Relaxed structures: Ca2CdO3

Films of Ca2CdO3 with (001) faces were cut to different thicknesses. Each has the bulk's composition, and bare surfaces. Indices refer to the conventional cell of the ordered crystal (Immm). On the cubic axes of the simpler crystal in which Ca and Cd aren't told apart, (001) is of the type {110}. The in-plane lattice was held at the bulk's, and all atoms relaxed.

Ca2CdO3 (Immm), relaxed in HSE06:
{"group": "Immm", "cell": {"a": 3.377, "b": 4.769, "c": 10.049}, "sites": [["Ca", "4i", 0, 0, 0.3351], ["Cd", "2a", 0, 0, 0], ["O", "2d", 0, 0.5, 0], ["O", "4j", 0, 0.5, 0.3324]]}

The (001) surface of Ca2CdO3 (Immm), 5.0 Å film, relaxed in HSE06:
6
Lattice="4.7692 0 0 0 3.3772 0 0 0 16.3697" pbc="T T F"
Ca 0 0 6.627
O 2.385 0 6.589
O 0 1.689 8.185
Cd 2.385 1.689 8.185
Ca 0 0 9.743
O 2.385 0 9.781

The (001) surface of Ca2CdO3 (Immm), 5.0 Å film, relaxed in PBEsol:
6
Lattice="4.7453 0 0 0 3.3629 0 0 0 16.3697" pbc="T T F"
Ca 0 0 6.635
O 2.373 0 6.587
O 0 1.681 8.185
Cd 2.373 1.681 8.185
Ca 0 0 9.735
O 2.373 0 9.783

The (001) surface of Ca2CdO3 (Immm), 5.0 Å film, relaxed in r2SCAN:
6
Lattice="4.7681 0 0 0 3.3771 0 0 0 16.3697" pbc="T T F"
Ca 0 0 6.622
O 2.384 0 6.587
O 0 1.689 8.185
Cd 2.384 1.689 8.185
Ca 0 0 9.748
O 2.384 0 9.783

The (001) surface of Ca2CdO3 (Immm), 5.0 Å film, relaxed in r2SCAN+D3(BJ):
6
Lattice="4.7467 0 0 0 3.363 0 0 0 16.3697" pbc="T T F"
Ca 0 0 6.618
O 2.373 0 6.582
O 0 1.682 8.185
Cd 2.373 1.682 8.185
Ca 0 0 9.751
O 2.373 0 9.788

The (001) surface of Ca2CdO3 (Immm), 10.0 Å film, relaxed in HSE06:
12
Lattice="4.7692 0 0 0 3.3772 0 0 0 21.3593" pbc="T T F"
Ca 0 0 6.632
O 2.385 0 6.588
O 0 1.689 8.098
Cd 2.385 1.689 8.084
Ca 0 0 9.864
O 2.385 0 9.888
O 0 1.689 11.471
Ca 2.385 1.689 11.495
Cd 0 0 13.275
O 2.385 0 13.261
Ca 2.385 1.689 14.727
O 0 1.689 14.772

The (001) surface of Ca2CdO3 (Immm), 10.0 Å film, relaxed in PBEsol:
12
Lattice="4.7453 0 0 0 3.3629 0 0 0 21.3593" pbc="T T F"
O 2.373 0 6.605
Ca 0 0 6.657
O 0 1.681 8.119
Cd 2.373 1.681 8.108
Ca 0 0 9.866
O 2.373 0 9.906
O 0 1.681 11.453
Ca 2.373 1.681 11.493
O 2.373 0 13.241
Cd 0 0 13.251
Ca 2.373 1.681 14.702
O 0 1.681 14.755

The (001) surface of Ca2CdO3 (Immm), 10.0 Å film, relaxed in r2SCAN:
12
Lattice="4.7681 0 0 0 3.3771 0 0 0 21.3593" pbc="T T F"
Ca 0 0 6.627
O 2.384 0 6.59
O 0 1.689 8.104
Cd 2.384 1.689 8.097
Ca 0 0 9.86
O 2.384 0 9.893
O 0 1.689 11.467
Ca 2.384 1.689 11.5
Cd 0 0 13.262
O 2.384 0 13.255
Ca 2.384 1.689 14.732
O 0 1.689 14.77

The (001) surface of Ca2CdO3 (Immm), 10.0 Å film, relaxed in r2SCAN+D3(BJ):
12
Lattice="4.7467 0 0 0 3.363 0 0 0 21.3593" pbc="T T F"
Ca 0 0 6.63
O 2.373 0 6.592
O 0 1.682 8.112
Cd 2.373 1.682 8.108
Ca 0 0 9.86
O 2.373 0 9.894
O 0 1.682 11.465
Ca 2.373 1.682 11.5
O 2.373 0 13.247
Cd 0 0 13.252
Ca 2.373 1.682 14.729
O 0 1.682 14.767

The (001) surface of Ca2CdO3 (Immm), 15.0 Å film, relaxed in HSE06:
18
Lattice="4.7692 0 0 0 3.3772 0 0 0 26.3489" pbc="T T F"
Ca 0 0 6.614
O 2.385 0 6.569
O 0 1.689 8.087
Cd 2.385 1.689 8.072
Ca 0 0 9.835
O 2.385 0 9.857
O 0 1.689 11.48
Ca 2.385 1.689 11.508
Cd 0 0 13.174
O 2.385 0 13.174
Ca 2.385 1.689 14.841
O 0 1.689 14.868
Ca 0 0 16.514
O 2.385 0 16.492
O 0 1.689 18.262
Cd 2.385 1.689 18.277
Ca 0 0 19.735
O 2.385 0 19.78

The (001) surface of Ca2CdO3 (Immm), 15.0 Å film, relaxed in PBEsol:
18
Lattice="4.7453 0 0 0 3.3629 0 0 0 26.3489" pbc="T T F"
O 2.373 0 6.603
Ca 0 0 6.657
O 0 1.681 8.125
Cd 2.373 1.681 8.112
Ca 0 0 9.856
O 2.373 0 9.893
O 0 1.681 11.48
Ca 2.373 1.681 11.521
Cd 0 0 13.174
O 2.373 0 13.174
Ca 2.373 1.681 14.828
O 0 1.681 14.869
Ca 0 0 16.493
O 2.373 0 16.456
O 0 1.681 18.223
Cd 2.373 1.681 18.237
Ca 0 0 19.692
O 2.373 0 19.746

The (001) surface of Ca2CdO3 (Immm), 15.0 Å film, relaxed in r2SCAN:
18
Lattice="4.7681 0 0 0 3.3771 0 0 0 26.3489" pbc="T T F"
Ca 0 0 6.611
O 2.384 0 6.572
O 0 1.689 8.095
Cd 2.384 1.689 8.085
Ca 0 0 9.834
O 2.384 0 9.864
O 0 1.689 11.477
Ca 2.384 1.689 11.51
Cd 0 0 13.174
O 2.384 0 13.174
Ca 2.384 1.689 14.839
O 0 1.689 14.872
Ca 0 0 16.515
O 2.384 0 16.485
O 0 1.689 18.254
Cd 2.384 1.689 18.264
Ca 0 0 19.738
O 2.384 0 19.777

The (001) surface of Ca2CdO3 (Immm), 15.0 Å film, relaxed in r2SCAN+D3(BJ):
18
Lattice="4.7467 0 0 0 3.363 0 0 0 26.3489" pbc="T T F"
Ca 0 0 6.625
O 2.373 0 6.585
O 0 1.682 8.113
Cd 2.373 1.682 8.105
Ca 0 0 9.845
O 2.373 0 9.876
O 0 1.682 11.483
Ca 2.373 1.682 11.516
Cd 0 0 13.174
O 2.373 0 13.174
Ca 2.373 1.682 14.832
O 0 1.682 14.866
Ca 0 0 16.504
O 2.373 0 16.473
O 0 1.682 18.236
Cd 2.373 1.682 18.243
Ca 0 0 19.724
O 2.373 0 19.764

The (001) surface of Ca2CdO3 (Immm), 20.0 Å film, relaxed in HSE06:
24
Lattice="4.7692 0 0 0 3.3772 0 0 0 31.3385" pbc="T T F"
Ca 0 0 6.597
O 2.385 0 6.552
O 0 1.689 8.069
Cd 2.385 1.689 8.054
Ca 0 0 9.818
O 2.385 0 9.841
O 0 1.689 11.46
Ca 2.385 1.689 11.488
Cd 0 0 13.162
O 2.385 0 13.163
O 0 1.689 14.837
Ca 2.385 1.689 14.811
Ca 0 0 16.527
O 2.385 0 16.501
O 0 1.689 18.175
Cd 2.385 1.689 18.177
Ca 0 0 19.851
O 2.385 0 19.878
O 0 1.689 21.497
Ca 2.385 1.689 21.52
Cd 0 0 23.285
O 2.385 0 23.269
Ca 2.385 1.689 24.742
O 0 1.689 24.787

The (001) surface of Ca2CdO3 (Immm), 20.0 Å film, relaxed in PBEsol:
24
Lattice="4.7453 0 0 0 3.3629 0 0 0 31.3385" pbc="T T F"
O 2.373 0 6.603
Ca 0 0 6.657
O 0 1.681 8.125
Cd 2.373 1.681 8.112
Ca 0 0 9.857
O 2.373 0 9.894
O 0 1.681 11.477
Ca 2.373 1.681 11.519
Cd 0 0 13.178
O 2.373 0 13.181
Ca 2.373 1.681 14.817
O 0 1.681 14.855
Ca 0 0 16.522
O 2.373 0 16.483
O 0 1.681 18.158
Cd 2.373 1.681 18.16
Ca 0 0 19.819
O 2.373 0 19.862
O 0 1.681 21.444
Ca 2.373 1.681 21.482
Cd 0 0 23.226
O 2.373 0 23.214
O 0 1.681 24.736
Ca 2.373 1.681 24.681

The (001) surface of Ca2CdO3 (Immm), 20.0 Å film, relaxed in r2SCAN:
24
Lattice="4.7681 0 0 0 3.3771 0 0 0 31.3385" pbc="T T F"
Ca 0 0 6.595
O 2.384 0 6.556
O 0 1.689 8.078
Cd 2.384 1.689 8.069
Ca 0 0 9.819
O 2.384 0 9.849
O 0 1.689 11.458
Ca 2.384 1.689 11.492
Cd 0 0 13.162
O 2.384 0 13.165
O 0 1.689 14.843
Ca 2.384 1.689 14.813
Ca 0 0 16.525
O 2.384 0 16.496
O 0 1.689 18.174
Cd 2.384 1.689 18.176
Ca 0 0 19.846
O 2.384 0 19.88
O 0 1.689 21.489
Ca 2.384 1.689 21.519
Cd 0 0 23.269
O 2.384 0 23.26
Ca 2.384 1.689 24.743
O 0 1.689 24.782

The (001) surface of Ca2CdO3 (Immm), 20.0 Å film, relaxed in r2SCAN+D3(BJ):
24
Lattice="4.7467 0 0 0 3.363 0 0 0 31.3385" pbc="T T F"
Ca 0 0 6.62
O 2.373 0 6.581
O 0 1.682 8.108
Cd 2.373 1.682 8.101
Ca 0 0 9.841
O 2.373 0 9.872
O 0 1.682 11.476
Ca 2.373 1.682 11.51
Cd 0 0 13.172
O 2.373 0 13.175
O 0 1.682 14.848
Ca 2.373 1.682 14.818
Ca 0 0 16.521
O 2.373 0 16.491
O 0 1.682 18.163
Cd 2.373 1.682 18.166
Ca 0 0 19.828
O 2.373 0 19.863
O 0 1.682 21.466
Ca 2.373 1.682 21.498
Cd 0 0 23.238
O 2.373 0 23.231
Ca 2.373 1.682 24.718
O 0 1.682 24.758
